Computed properties of HfZr2Se6 (C2/m)

The starting structure is that of ZrSe2 (P-3m1), with 1/3 of the Zr replaced by Hf in one ordered arrangement.

We optimised the atoms and lattice with plane-wave PBE+D3(BJ) in VASP, keeping the symmetry. We then ran LDA (GPAW) on the result. For comparison we relaxed it with the machine-learned potential SevenNet-l3i5+D3(BJ).

Computing times, on virtual CPUs of a shared server
Method | k-points | One run
PBE+D3(BJ) (VASP) | 6×4×6 | not given
LDA (GPAW) | 6×4×6 | 9.6 min on 2 CPUs
SevenNet-l3i5+D3(BJ) | n/a | under 1 s on 1 CPU
One run is the wall time to compute the 9-atom cell from scratch, at fixed geometry with those k-points, plus any analysis of its bands, orbitals and charges, which differs between methods.

data_HfZr2Se6
_symmetry_space_group_name_H-M 'C2/m'
_symmetry_Int_Tables_number 12
_cell_length_a 19.36
_cell_length_b 3.739
_cell_length_c 6.049
_cell_angle_alpha 90
_cell_angle_beta 90.07
_cell_angle_gamma 90
loop_
_atom_site_label
_atom_site_fract_x
_atom_site_fract_y
_atom_site_fract_z
Se1 0.2223 0 0.2645
Se2 0.1102 0 0.7368
Se3 0.5546 0 0.262
Zr1 0.6665 0 0
Hf1 0 0 0

Hf has 6 Se at 2.66 to 2.67 Å; Zr has 6 Se at 2.68 to 2.69 Å.

At 0 K, SevenNet-l3i5+D3(BJ) finds no imaginary vibration in a supercell of 72 atoms.

Method | Band gap (eV) | Formation energy (eV/atom) | Volume per atom (Å³) | Bulk modulus (GPa)
PBE+D3(BJ) | 0.09 | −1.339 | 24.33 | n/a
SevenNet-l3i5+D3(BJ) | n/a | −1.326 | 24.66 | 38
LDA | 0.00 | n/a | n/a | n/a

The hybrid HSE06@PBE in the program GPAW has no result, as it needs a gap in the underlying bands, and they have none.